Relaxed structures: TiSnPtSe6

A uniaxial stress strained TiSnPtSe6 along [1-100]. Positive strain is tensile. The atoms and the rest of the lattice relaxed, so that the only stress is the imposed one.

TiSnPtSe6 (P3m1), relaxed in rev-vdW-DF2 (VASP):
{"group": "P3m1", "cell": {"a": 3.733, "c": 17.175}, "sites": [["Pt", "1a", 0, 0, 0.6729], ["Se", "1b", "1/3", "2/3", 0.074], ["Se", "1b", "1/3", "2/3", 0.434], ["Se", "1b", "1/3", "2/3", 0.7493], ["Se", "1c", "2/3", "1/3", 0.2423], ["Se", "1c", "2/3", "1/3", 0.5959], ["Se", "1c", "2/3", "1/3", 0.904], ["Sn", "1a", 0, 0, 0.3378], ["Ti", "1a", 0, 0, 0.9898]]}

TiSnPtSe6 (P3m1), relaxed in LDA (SIESTA):
{"group": "P3m1", "cell": {"a": 3.697, "c": 16.677}, "sites": [["Pt", "1a", 0, 0, 0.672], ["Se", "1b", "1/3", "2/3", 0.0766], ["Se", "1b", "1/3", "2/3", 0.4371], ["Se", "1b", "1/3", "2/3", 0.7513], ["Se", "1c", "2/3", "1/3", 0.24], ["Se", "1c", "2/3", "1/3", 0.592], ["Se", "1c", "2/3", "1/3", 0.9024], ["Sn", "1a", 0, 0, 0.3381], ["Ti", "1a", 0, 0, 0.9905]]}

TiSnPtSe6 (P3m1), -1% uniaxial strain along [1-100], relaxed in r2SCAN+D3(BJ) (VASP):
{"group": "Cm", "cell": {"a": 6.354, "b": 3.715, "c": 17.676, "beta": 90.32}, "sites": [["Pt", "2a", 0.0003, 0, 0.3275], ["Se", "2a", 0.1665, 0.5, 0.7547], ["Se", "2a", 0.1667, 0.5, 0.4022], ["Se", "2a", 0.1678, 0.5, 0.0917], ["Se", "2a", 0.3322, 0, 0.5716], ["Se", "2a", 0.3333, 0, 0.9267], ["Se", "2a", 0.3338, 0, 0.2532], ["Sn", "2a", 0.4994, 0.5, 0.6633], ["Ti", "2a", 0, 0, 0.0092]]}

TiSnPtSe6 (P3m1), -1% uniaxial strain along [1-100], relaxed in rev-vdW-DF2 (VASP):
{"group": "Cm", "cell": {"a": 6.401, "b": 3.743, "c": 17.245, "beta": 90.34}, "sites": [["Pt", "2a", 0.0004, 0, 0.3269], ["Se", "2a", 0.1664, 0.5, 0.7579], ["Se", "2a", 0.1669, 0.5, 0.404], ["Se", "2a", 0.1679, 0.5, 0.0959], ["Se", "2a", 0.3322, 0, 0.5665], ["Se", "2a", 0.3335, 0, 0.9258], ["Se", "2a", 0.3339, 0, 0.2503], ["Sn", "2a", 0.4993, 0.5, 0.6625], ["Ti", "2a", 0.4995, 0.5, 0.0101]]}

TiSnPtSe6 (P3m1), -1% uniaxial strain along [1-100], relaxed in LDA (SIESTA):
{"group": "Cm", "cell": {"a": 6.339, "b": 3.707, "c": 16.743, "beta": 90.38}, "sites": [["Pt", "2a", 0.0009, 0, 0.3278], ["Se", "2a", 0.1658, 0.5, 0.7603], ["Se", "2a", 0.1674, 0.5, 0.4079], ["Se", "2a", 0.1679, 0.5, 0.0975], ["Se", "2a", 0.3319, 0, 0.5634], ["Se", "2a", 0.3332, 0, 0.9232], ["Se", "2a", 0.3343, 0, 0.2483], ["Sn", "2a", 0.4988, 0.5, 0.6622], ["Ti", "2a", 0.4997, 0.5, 0.0094]]}

TiSnPtSe6 (P3m1), +1% uniaxial strain along [1-100], relaxed in r2SCAN+D3(BJ) (VASP):
{"group": "Cm", "cell": {"a": 6.482, "b": 3.697, "c": 17.515, "beta": 90.26}, "sites": [["Pt", "2a", 0.0003, 0, 0.3276], ["Se", "2a", 0.1654, 0.5, 0.5707], ["Se", "2a", 0.167, 0.5, 0.9271], ["Se", "2a", 0.1673, 0.5, 0.2534], ["Se", "2a", 0.3329, 0, 0.7545], ["Se", "2a", 0.3332, 0, 0.402], ["Se", "2a", 0.3345, 0, 0.0924], ["Sn", "2a", 0.4992, 0.5, 0.6627], ["Ti", "2a", 0.0002, 0, 0.0096]]}

TiSnPtSe6 (P3m1), +1% uniaxial strain along [1-100], relaxed in rev-vdW-DF2 (VASP):
{"group": "Cm", "cell": {"a": 6.53, "b": 3.724, "c": 17.103, "beta": 90.32}, "sites": [["Pt", "2a", 0.0004, 0, 0.3274], ["Se", "2a", 0.1657, 0.5, 0.5655], ["Se", "2a", 0.1667, 0.5, 0.9261], ["Se", "2a", 0.1673, 0.5, 0.2511], ["Se", "2a", 0.3331, 0, 0.7574], ["Se", "2a", 0.3335, 0, 0.4042], ["Se", "2a", 0.3345, 0, 0.0962], ["Sn", "2a", 0.4994, 0.5, 0.6618], ["Ti", "2a", 0.4993, 0.5, 0.0103]]}

TiSnPtSe6 (P3m1), +1% uniaxial strain along [1-100], relaxed in LDA (SIESTA):
{"group": "Cm", "cell": {"a": 6.467, "b": 3.687, "c": 16.609, "beta": 90.35}, "sites": [["Pt", "2a", 0.0008, 0, 0.3283], ["Se", "2a", 0.1653, 0.5, 0.5624], ["Se", "2a", 0.1666, 0.5, 0.9236], ["Se", "2a", 0.1676, 0.5, 0.2491], ["Se", "2a", 0.3325, 0, 0.7598], ["Se", "2a", 0.3339, 0, 0.4081], ["Se", "2a", 0.3346, 0, 0.0978], ["Sn", "2a", 0.4989, 0.5, 0.6615], ["Ti", "2a", 0.4997, 0.5, 0.0096]]}

TiSnPtSe6 (P3m1), +2% uniaxial strain along [1-100], relaxed in r2SCAN+D3(BJ) (VASP):
{"group": "Cm", "cell": {"a": 6.547, "b": 3.689, "c": 17.435, "beta": 90.49}, "sites": [["Pt", "2a", 0.0003, 0, 0.3277], ["Se", "2a", 0.1646, 0.5, 0.5702], ["Se", "2a", 0.1674, 0.5, 0.9273], ["Se", "2a", 0.1676, 0.5, 0.2537], ["Se", "2a", 0.3327, 0, 0.7543], ["Se", "2a", 0.3328, 0, 0.4021], ["Se", "2a", 0.3355, 0, 0.0926], ["Sn", "2a", 0.4986, 0.5, 0.6624], ["Ti", "2a", 0.0004, 0, 0.0097]]}

TiSnPtSe6 (P3m1), +2% uniaxial strain along [1-100], relaxed in rev-vdW-DF2 (VASP):
{"group": "Cm", "cell": {"a": 6.595, "b": 3.715, "c": 17.027, "beta": 90.6}, "sites": [["Pt", "2a", 0.0009, 0, 0.3278], ["Se", "2a", 0.1644, 0.5, 0.5648], ["Se", "2a", 0.1671, 0.5, 0.9263], ["Se", "2a", 0.168, 0.5, 0.2516], ["Se", "2a", 0.3325, 0, 0.7571], ["Se", "2a", 0.3337, 0, 0.4045], ["Se", "2a", 0.3359, 0, 0.0964], ["Sn", "2a", 0.4985, 0.5, 0.6613], ["Ti", "2a", 0.4989, 0.5, 0.0104]]}

TiSnPtSe6 (P3m1), +2% uniaxial strain along [1-100], relaxed in LDA (SIESTA):
{"group": "Cm", "cell": {"a": 6.531, "b": 3.678, "c": 16.537, "beta": 90.7}, "sites": [["Pt", "2a", 0.001, 0, 0.3286], ["Se", "2a", 0.1645, 0.5, 0.5618], ["Se", "2a", 0.1666, 0.5, 0.9237], ["Se", "2a", 0.1679, 0.5, 0.2494], ["Se", "2a", 0.3325, 0, 0.7595], ["Se", "2a", 0.334, 0, 0.4082], ["Se", "2a", 0.3358, 0, 0.098], ["Sn", "2a", 0.4985, 0.5, 0.6611], ["Ti", "2a", 0.4992, 0.5, 0.0097]]}

TiSnPtSe6 (P3m1), +2% uniaxial strain along [1-100], other dimensions held, relaxed in r2SCAN+D3(BJ) (VASP):
{"group": "Cm", "cell": {"a": 6.547, "b": 3.706, "c": 17.601, "beta": 90.0}, "sites": [["Pt", "2a", 0.4995, 0.5, 0.3276], ["Se", "2a", 0.1657, 0.5, 0.5711], ["Se", "2a", 0.168, 0.5, 0.2544], ["Se", "2a", 0.1699, 0.5, 0.9283], ["Se", "2a", 0.3309, 0, 0.4011], ["Se", "2a", 0.3311, 0, 0.7534], ["Se", "2a", 0.3351, 0, 0.0919], ["Sn", "2a", 0.4984, 0.5, 0.6624], ["Ti", "2a", 0.0014, 0, 0.0099]]}

TiSnPtSe6 (P3m1), +2% uniaxial strain along [1-100], other dimensions held, relaxed in rev-vdW-DF2 (VASP):
{"group": "Cm", "cell": {"a": 6.595, "b": 3.733, "c": 17.174, "beta": 90.0}, "sites": [["Pt", "2a", 0.4998, 0.5, 0.3274], ["Se", "2a", 0.165, 0.5, 0.5657], ["Se", "2a", 0.1683, 0.5, 0.252], ["Se", "2a", 0.1709, 0.5, 0.9274], ["Se", "2a", 0.3302, 0, 0.7563], ["Se", "2a", 0.3311, 0, 0.4033], ["Se", "2a", 0.336, 0, 0.0959], ["Sn", "2a", 0.4977, 0.5, 0.6613], ["Ti", "2a", 0.001, 0, 0.0107]]}

TiSnPtSe6 (P3m1), +2% uniaxial strain along [1-100], other dimensions held, relaxed in LDA (SIESTA):
{"group": "Cm", "cell": {"a": 6.531, "b": 3.697, "c": 16.678, "beta": 90.0}, "sites": [["Pt", "2a", 0.0005, 0, 0.3283], ["Se", "2a", 0.1642, 0.5, 0.5627], ["Se", "2a", 0.1692, 0.5, 0.25], ["Se", "2a", 0.1713, 0.5, 0.9248], ["Se", "2a", 0.3288, 0, 0.7587], ["Se", "2a", 0.3316, 0, 0.4071], ["Se", "2a", 0.3361, 0, 0.0974], ["Sn", "2a", 0.4965, 0.5, 0.6611], ["Ti", "2a", 0.0019, 0, 0.01]]}
